Relaxed structures: GaAl5P5As

In GaAl5P5As, one P atom in 10 (site 1 of 5) was replaced by Si or Te. All runs used one cell of 24 atoms, in which the atoms and the lattice relaxed.

GaAl5P5As (Pm), relaxed in r2SCAN (our DFT code):
{"group": "Pm", "cell": {"a": 6.744, "b": 3.894, "c": 9.539, "beta": 90.01}, "sites": [["Al", "1a", 0.0059, 0, 0.9979], ["Al", "1a", 0.3329, 0, 0.6646], ["Al", "1a", 0.6665, 0, 0.3402], ["Al", "1b", 0.1665, 0.5, 0.3331], ["Al", "1b", 0.4939, 0.5, 0.9957], ["As", "1a", 0.6671, 0, 0.0842], ["Ga", "1b", 0.8344, 0.5, 0.6684], ["P", "1a", 0.0016, 0, 0.7498], ["P", "1a", 0.3316, 0, 0.4163], ["P", "1b", 0.1662, 0.5, 0.0831], ["P", "1b", 0.4988, 0.5, 0.7471], ["P", "1b", 0.8347, 0.5, 0.4197]]}

GaAl5P5As (Pm), relaxed in PBEsol (our DFT code):
{"group": "Pm", "cell": {"a": 6.734, "b": 3.888, "c": 9.525, "beta": 90.01}, "sites": [["Al", "1a", 0.0062, 0, 0.9977], ["Al", "1a", 0.3328, 0, 0.6646], ["Al", "1a", 0.6666, 0, 0.3406], ["Al", "1b", 0.1663, 0.5, 0.333], ["Al", "1b", 0.4936, 0.5, 0.9954], ["As", "1a", 0.6672, 0, 0.0844], ["Ga", "1b", 0.8346, 0.5, 0.6686], ["P", "1a", 0.0014, 0, 0.7496], ["P", "1a", 0.3313, 0, 0.4162], ["P", "1b", 0.166, 0.5, 0.0831], ["P", "1b", 0.4992, 0.5, 0.7467], ["P", "1b", 0.8348, 0.5, 0.4201]]}

GaAl5P5As (Pm), relaxed in SOGGA11 (VASP):
{"group": "Pm", "cell": {"a": 6.73, "b": 3.888, "c": 9.52, "beta": 90.03}, "sites": [["Al", "1a", 0.1658, 0, 0.333], ["Al", "1a", 0.4924, 0, 0.9954], ["Al", "1b", 0.0072, 0.5, 0.9978], ["Al", "1b", 0.3332, 0.5, 0.6631], ["Al", "1b", 0.6669, 0.5, 0.3405], ["As", "1b", 0.6674, 0.5, 0.0839], ["Ga", "1a", 0.8345, 0, 0.6704], ["P", "1a", 0.1657, 0, 0.0836], ["P", "1a", 0.4969, 0, 0.7468], ["P", "1a", 0.8347, 0, 0.4201], ["P", "1b", 0.004, 0.5, 0.7504], ["P", "1b", 0.3313, 0.5, 0.4151]]}

GaAl5P5As (Pm), relaxed in HSE06 (our DFT code):
{"group": "Pm", "cell": {"a": 6.745, "b": 3.895, "c": 9.542, "beta": 90.0}, "sites": [["Al", "1a", 0.0064, 0, 0.998], ["Al", "1a", 0.3327, 0, 0.6646], ["Al", "1a", 0.6665, 0, 0.3401], ["Al", "1b", 0.1666, 0.5, 0.3331], ["Al", "1b", 0.4934, 0.5, 0.9955], ["As", "1a", 0.667, 0, 0.084], ["Ga", "1b", 0.8345, 0.5, 0.6685], ["P", "1a", 0.002, 0, 0.75], ["P", "1a", 0.3316, 0, 0.4163], ["P", "1b", 0.1662, 0.5, 0.0833], ["P", "1b", 0.4984, 0.5, 0.747], ["P", "1b", 0.8347, 0.5, 0.4194]]}

Si substituting for P (site 1 of 5) in GaAl5P5As (Pm), 1 in 10, relaxed in r2SCAN (our DFT code):
24
Lattice="-6.7443 3.9003 0.011 6.7443 3.9003 -0.011 0.0155 -3.9003 -9.6342" pbc="T T T"
P -1.092 -1.964 -8.863
P -1.092 1.964 -8.863
As -4.491 0 -8.799
As 2.262 0 -8.82
Al -1.101 -1.978 -6.479
Al -1.101 1.978 -6.479
Al 2.26 0 -6.37
Al 2.218 3.9 -6.376
Si -2.206 0 -5.575
P 1.124 1.942 -5.58
P -5.621 1.958 -5.569
P -2.226 3.9 -5.613
Ga 1.12 1.949 -3.196
Al -2.242 3.9 -3.224
Al 4.484 3.9 -3.182
Ga 1.12 5.852 -3.196
P 0.004 0 -2.41
P 3.373 1.934 -2.407
P -3.371 1.967 -2.396
P -0.004 3.9 -2.413
Al -0.027 0 -0.059
Al -3.337 1.958 -0.027
Al -0.036 3.9 -0.033
Al -3.337 5.843 -0.027

Si substituting for P (site 1 of 5) in GaAl5P5As (Pm), 1 in 10, relaxed in PBEsol (our DFT code):
24
Lattice="-6.7283 3.8949 0.0131 6.7283 3.8949 -0.0131 0.0184 -3.8949 -9.6195" pbc="T T T"
P -1.083 -1.963 -8.85
As -4.476 0 -8.776
As 2.26 0 -8.804
P -1.083 1.963 -8.85
Al -1.099 -1.976 -6.47
Al -1.099 1.976 -6.47
Al 2.256 0 -6.355
Al 2.217 3.895 -6.355
Si -2.192 0 -5.568
P 1.121 1.94 -5.567
P -5.608 1.955 -5.554
P -2.216 3.895 -5.606
Ga 1.115 1.946 -3.192
Al -2.236 3.895 -3.222
Al 4.47 3.895 -3.178
Ga 1.115 5.844 -3.192
P 0.005 0 -2.413
P 3.362 1.93 -2.407
P -3.366 1.965 -2.394
P -0.002 3.895 -2.411
Al -0.026 0 -0.065
Al -3.327 1.956 -0.027
Al -0.038 3.895 -0.035
Al -3.327 5.834 -0.027

Si substituting for P (site 1 of 5) in GaAl5P5As (Pm), 1 in 10, relaxed in SOGGA11 (VASP):
24
Lattice="-6.7206 3.8944 0.0154 6.7206 3.8944 -0.0154 0.0217 -3.8944 -9.6246" pbc="T T T"
P -1.068 -1.964 -8.851
P -1.068 1.964 -8.851
As -4.457 0 -8.778
As 2.267 0 -8.817
Al -1.095 -1.974 -6.475
Al -1.095 1.974 -6.475
Al 2.254 0 -6.365
Al 2.206 3.894 -6.36
Si -2.19 0 -5.57
P 1.12 1.936 -5.57
P -5.601 1.958 -5.554
P -2.21 3.894 -5.619
Ga 1.109 1.945 -3.179
Al -2.237 3.894 -3.243
Al 4.45 3.894 -3.183
Ga 1.109 5.844 -3.179
P -0.016 0 -2.404
P 3.368 1.922 -2.408
P -3.352 1.972 -2.392
P -0.02 3.894 -2.405
Al -0.019 0 -0.064
Al -3.309 1.956 -0.031
Al -0.039 3.894 -0.037
Al -3.309 5.832 -0.031

Si substituting for P (site 1 of 5) in GaAl5P5As (Pm), 1 in 10, relaxed in HSE06 (our DFT code):
24
Lattice="-6.7456 3.896 0.0086 6.7456 3.896 -0.0086 0.012 -3.896 -9.6485" pbc="T T T"
P -1.097 -1.962 -8.876
P -1.097 1.962 -8.876
As -4.499 0 -8.817
As 2.259 0 -8.833
Al -1.099 -1.978 -6.496
Al -1.099 1.978 -6.496
Al 2.259 0 -6.382
Al 2.212 3.896 -6.394
Si -2.215 0 -5.573
P 1.121 1.939 -5.588
P -5.625 1.957 -5.579
P -2.231 3.896 -5.619
Ga 1.12 1.947 -3.197
Al -2.242 3.896 -3.227
Al 4.489 3.896 -3.179
Ga 1.12 5.845 -3.197
P 0.002 0 -2.41
P 3.376 1.932 -2.408
P -3.37 1.964 -2.399
P -0.008 3.896 -2.413
Al -0.028 0 -0.062
Al -3.335 1.956 -0.03
Al -0.038 3.896 -0.034
Al -3.335 5.835 -0.03

Te substituting for P (site 1 of 5) in GaAl5P5As (Pm), 1 in 10, relaxed in r2SCAN (our DFT code):
24
Lattice="-6.8084 3.9287 0.0013 6.8084 3.9287 -0.0013 0.0019 -3.9287 -9.6089" pbc="T T T"
P -1.12 -1.976 -8.86
P -1.12 1.976 -8.86
As -4.546 0 -8.833
As 2.264 0 -8.795
Al 5.818 1.72 -6.516
Al -0.99 2.209 -6.515
Al 2 3.929 -6.434
Al 2.269 0 -6.342
Te -2.253 0 -5.64
P 1.139 1.939 -5.55
P -2.289 3.929 -5.579
P -5.67 1.989 -5.549
Ga 1.125 1.972 -3.168
Al -2.265 3.929 -3.193
Ga 1.125 5.886 -3.168
Al 4.536 3.929 -2.983
P 0.011 0 -2.407
P 3.398 1.945 -2.399
P -3.41 1.984 -2.398
P -0.012 3.929 -2.401
Al -0.032 0 -0.044
Al -3.363 1.962 -0.021
Al -0.04 3.929 -0.022
Al -3.363 5.895 -0.021

Te substituting for P (site 1 of 5) in GaAl5P5As (Pm), 1 in 10, relaxed in PBEsol (our DFT code):
24
Lattice="-6.8014 3.9184 0.0007 6.8014 3.9184 -0.0007 0.0011 -3.9184 -9.5886" pbc="T T T"
P -1.121 -1.969 -8.843
As -4.543 0 -8.814
As 2.259 0 -8.779
P -1.121 1.969 -8.843
Al 5.813 1.72 -6.503
Al -0.988 2.199 -6.502
Al 2.001 3.918 -6.415
Al 2.267 0 -6.331
Te -2.251 0 -5.628
P -2.288 3.918 -5.566
P 1.137 1.931 -5.531
P -5.664 1.988 -5.53
Ga 1.123 1.968 -3.157
Al -2.259 3.918 -3.186
Ga 1.123 5.869 -3.157
Al 4.532 3.918 -2.969
P 0.014 0 -2.405
P 3.389 1.937 -2.399
P -3.412 1.982 -2.399
P -0.012 3.918 -2.397
Al -3.357 1.956 -0.027
Al -0.041 3.918 -0.023
Al 6.768 3.918 -0.045
Al -3.357 5.881 -0.027

Te substituting for P (site 1 of 5) in GaAl5P5As (Pm), 1 in 10, relaxed in SOGGA11 (VASP):
24
Lattice="-6.7974 3.9248 -0.0033 6.7974 3.9248 0.0033 -0.0046 -3.9248 -9.5729" pbc="T T T"
P -1.129 -1.974 -8.834
As -4.549 0 -8.789
As 2.253 0 -8.777
P -1.129 1.974 -8.834
Al 5.784 1.759 -6.489
Al -1.013 2.166 -6.493
Al 2.031 3.925 -6.38
Al 2.263 0 -6.331
Te -2.249 0 -5.584
P -2.28 3.925 -5.58
P 1.127 1.936 -5.536
P -5.67 1.989 -5.539
Al -2.257 3.925 -3.204
Ga 1.124 1.987 -3.148
Ga 1.124 5.863 -3.148
Al 4.531 3.925 -2.923
P 0.022 0 -2.405
P 3.398 1.93 -2.396
P -3.399 1.995 -2.4
P -0.031 3.925 -2.384
Al -0.033 0 -0.055
Al -3.36 1.966 -0.031
Al -0.046 3.925 -0.016
Al -3.36 5.884 -0.031

Te substituting for P (site 1 of 5) in GaAl5P5As (Pm), 1 in 10, relaxed in HSE06 (our DFT code):
24
Lattice="-6.799 3.9293 0.0058 6.799 3.9293 -0.0058 0.0082 -3.9293 -9.6065" pbc="T T T"
P -1.114 -1.975 -8.856
P -1.114 1.975 -8.856
As -4.532 0 -8.829
As 2.267 0 -8.797
Al 5.815 1.724 -6.521
Al -0.984 2.206 -6.515
Al 2.005 3.929 -6.433
Al 2.269 0 -6.347
Te -2.245 0 -5.638
P 1.145 1.938 -5.552
P -2.279 3.929 -5.579
P -5.654 1.991 -5.547
Ga 1.125 1.972 -3.17
Al -2.263 3.929 -3.197
Ga 1.125 5.886 -3.17
Al 4.528 3.929 -2.985
P 0.017 0 -2.401
P 3.394 1.943 -2.401
P -3.405 1.986 -2.395
P -0.01 3.929 -2.394
Al -3.358 1.959 -0.019
Al -0.043 3.929 -0.011
Al 6.76 3.929 -0.042
Al -3.358 5.899 -0.019
